Relaxed structures: Sc2O3

In Sc2O3, every Sc atom was replaced by Al, Ga, Y or In. Each began in the structure of Sc2O3, and the atoms and the lattice relaxed within its symmetry.

Sc2O3 (R-3c), relaxed in PBE (VASP):
{"group": "R-3c", "cell": {"a": 5.372, "c": 14.355}, "sites": [["O", "18e", 0, 0.2996, 0.25], ["Sc", "12c", 0, 0, 0.144]]}

Sc2O3 (R-3c), relaxed in MS2 (VASP):
{"group": "R-3c", "cell": {"a": 5.365, "c": 14.255}, "sites": [["O", "18e", 0, 0.2976, 0.25], ["Sc", "12c", 0, 0, 0.1445]]}

Al2O3 (R-3c), relaxed in PBE (VASP):
{"group": "R-3c", "cell": {"a": 4.808, "c": 13.119}, "sites": [["Al", "12c", 0, 0, 0.1478], ["O", "18e", 0, 0.3062, 0.25]]}

Al2O3 (R-3c), relaxed in MS2 (VASP):
{"group": "R-3c", "cell": {"a": 4.758, "c": 12.974}, "sites": [["Al", "12c", 0, 0, 0.1479], ["O", "18e", 0, 0.306, 0.25]]}

Ga2O3 (R-3c), relaxed in MS2 (VASP):
{"group": "R-3c", "cell": {"a": 4.984, "c": 13.412}, "sites": [["Ga", "12c", 0, 0, 0.1437], ["O", "18e", 0, 0.3043, 0.25]]}

Y2O3 (R-3c), relaxed in MS2 (VASP):
{"group": "R-3c", "cell": {"a": 5.773, "c": 15.043}, "sites": [["O", "18e", 0, 0.2929, 0.75], ["Y", "12c", 0, 0, 0.1413]]}

In2O3 (R-3c), relaxed in MS2 (VASP):
{"group": "R-3c", "cell": {"a": 5.515, "c": 14.588}, "sites": [["In", "12c", 0, 0, 0.1433], ["O", "18e", 0, 0.296, 0.75]]}

Ga2O3 (R-3c), held on the lattice of Sc2O3, relaxed in PBE (VASP):
{"group": "R-3c", "cell": {"a": 5.372, "c": 14.355}, "sites": [["Ga", "12c", 0, 0, 0.1441], ["O", "18e", 0, 0.3026, 0.25]]}

Ga2O3 (R-3c), held on the lattice of Sc2O3, relaxed in MS2 (VASP):
{"group": "R-3c", "cell": {"a": 5.365, "c": 14.256}, "sites": [["Ga", "12c", 0, 0, 0.1434], ["O", "18e", 0, 0.3032, 0.75]]}
